Relaxed structures: Co5Ni3Ge4

In Co5Ni3Ge4, every Co atom was replaced by Ru or Ir. Each began in the structure of Co5Ni3Ge4, and the atoms and the lattice relaxed within its symmetry.

Ru5Ni3Ge4 (Pmm2), held on the lattice of Co5Ni3Ge4, relaxed in PBEsol:
{"group": "Pmm2", "cell": {"a": 3.955, "b": 4.96, "c": 6.862}, "sites": [["Ge", "1a", 0, 0, 0.6772], ["Ge", "1b", 0, 0.5, 0.3358], ["Ge", "1c", 0.5, 0, 0.1497], ["Ge", "1d", 0.5, 0.5, 0.8358], ["Ni", "1c", 0.5, 0, 0.836], ["Ni", "2g", 0, 0.2462, 0.9938], ["Ru", "1a", 0, 0, 0.3225], ["Ru", "1b", 0, 0.5, 0.6754], ["Ru", "1d", 0.5, 0.5, 0.1644], ["Ru", "2h", 0.5, 0.2461, 0.5078]]}
